Relaxed structures: Sn2Si3C5

In Sn2Si3C5, one C atom in 15 (site 5 of 5) was replaced by B, N or P. All runs used one cell of 30 atoms, in which the atoms and the lattice relaxed.

B substituting for C (site 5 of 5) in Sn2Si3C5 (P3m1), 1 in 15, relaxed in PBE (GPAW):
{"group": "P31m", "cell": {"a": 5.73, "c": 13.666}, "sites": [["B", "1a", 0, 0, 0.7596], ["C", "1a", 0, 0, 0.1223], ["C", "2b", "1/3", "2/3", 0.1248], ["C", "2b", "1/3", "2/3", 0.7579], ["C", "3c", 0, 0.3321, 0.3458], ["C", "3c", 0, 0.6617, 0.9447], ["C", "3c", 0, 0.6641, 0.572], ["Si", "1a", 0, 0, 0.6154], ["Si", "1a", 0, 0, 0.9841], ["Si", "2b", "1/3", "2/3", 0.6173], ["Si", "2b", "1/3", "2/3", 0.9873], ["Si", "3c", 0, 0.66, 0.8027], ["Sn", "3c", 0, 0.332, 0.1882], ["Sn", "3c", 0, 0.6654, 0.4112]]}

N substituting for C (site 5 of 5) in Sn2Si3C5 (P3m1), 1 in 15, relaxed in PBE (GPAW):
{"group": "P31m", "cell": {"a": 5.723, "c": 13.507}, "sites": [["C", "1a", 0, 0, 0.8761], ["C", "2b", "1/3", "2/3", 0.243], ["C", "2b", "1/3", "2/3", 0.8768], ["C", "3c", 0, 0.3311, 0.0588], ["C", "3c", 0, 0.3316, 0.4231], ["C", "3c", 0, 0.6663, 0.6522], ["N", "1a", 0, 0, 0.2442], ["Si", "1a", 0, 0, 0.0133], ["Si", "1a", 0, 0, 0.3839], ["Si", "2b", "1/3", "2/3", 0.0141], ["Si", "2b", "1/3", "2/3", 0.3837], ["Si", "3c", 0, 0.3402, 0.1987], ["Sn", "3c", 0, 0.3327, 0.5879], ["Sn", "3c", 0, 0.6664, 0.8119]]}

P substituting for C (site 5 of 5) in Sn2Si3C5 (P3m1), 1 in 15, relaxed in PBE (GPAW):
{"group": "P31m", "cell": {"a": 5.792, "c": 13.698}, "sites": [["C", "1a", 0, 0, 0.1228], ["C", "2b", "1/3", "2/3", 0.1274], ["C", "2b", "1/3", "2/3", 0.7573], ["C", "3c", 0, 0.3318, 0.3459], ["C", "3c", 0, 0.6564, 0.9464], ["C", "3c", 0, 0.6615, 0.5709], ["P", "1a", 0, 0, 0.7592], ["Si", "1a", 0, 0, 0.5977], ["Si", "1a", 0, 0, 0.9864], ["Si", "2b", "1/3", "2/3", 0.6141], ["Si", "2b", "1/3", "2/3", 0.9922], ["Si", "3c", 0, 0.6239, 0.8081], ["Sn", "3c", 0, 0.3314, 0.1881], ["Sn", "3c", 0, 0.6648, 0.4078]]}
